Relaxed structures: AgO

Films of AgO with (101) faces were cut to different thicknesses. Each has the bulk's composition, and bare surfaces. The in-plane lattice was held at the bulk's, and all atoms relaxed.

The (101) surface of AgO (P42/mmc), 5.6 Å film, relaxed in PBEsol (VASP):
8
Lattice="6.3567 0 0 0 3.2267 0 0 0 17.1701" pbc="T T F"
O 1.176 0 6.649
Ag 2.354 1.613 7.088
Ag 5.579 0 7.18
O 3.56 0 7.53
O 5.878 0 9.64
Ag 3.859 0 9.99
Ag 0.727 1.613 10.083
O 1.905 0 10.521
